Relaxed structures: TiNiGe

Biaxial strain was applied to TiNiGe in the (010) plane. Positive strain is tensile. Indices refer to the conventional cell of the ordered crystal (Pnma). The atoms and the rest of the lattice relaxed, so that the only stress is the imposed one.

TiNiGe (Pnma), -1.2% biaxial strain in the (010) plane, relaxed in PBEsol (GPAW):
{"group": "Pnma", "cell": {"a": 6.105, "b": 3.755, "c": 6.99}, "sites": [["Ge", "4c", 0.2431, 0.75, 0.6205], ["Ni", "4c", 0.1405, 0.25, 0.4421], ["Ti", "4c", 0.0236, 0.25, 0.8112]]}

TiNiGe (Pnma), +1.2% biaxial strain in the (010) plane, relaxed in PBEsol (GPAW):
{"group": "Pnma", "cell": {"a": 6.253, "b": 3.667, "c": 7.16}, "sites": [["Ge", "4c", 0.2426, 0.75, 0.6218], ["Ni", "4c", 0.1373, 0.25, 0.4391], ["Ti", "4c", 0.0271, 0.25, 0.8149]]}

TiNiGe (Pnma), +2.4% biaxial strain in the (010) plane, relaxed in PBEsol (GPAW):
{"group": "Pnma", "cell": {"a": 6.327, "b": 3.621, "c": 7.244}, "sites": [["Ge", "4c", 0.242, 0.75, 0.6224], ["Ni", "4c", 0.136, 0.25, 0.4374], ["Ti", "4c", 0.0287, 0.25, 0.817]]}

TiNiGe (Pnma), +2.4% biaxial strain in the (010) plane, other dimensions held, relaxed in PBEsol (GPAW):
{"group": "Pnma", "cell": {"a": 6.327, "b": 3.712, "c": 7.244}, "sites": [["Ge", "4c", 0.2424, 0.75, 0.6212], ["Ni", "4c", 0.1367, 0.25, 0.4389], ["Ti", "4c", 0.0267, 0.25, 0.8141]]}
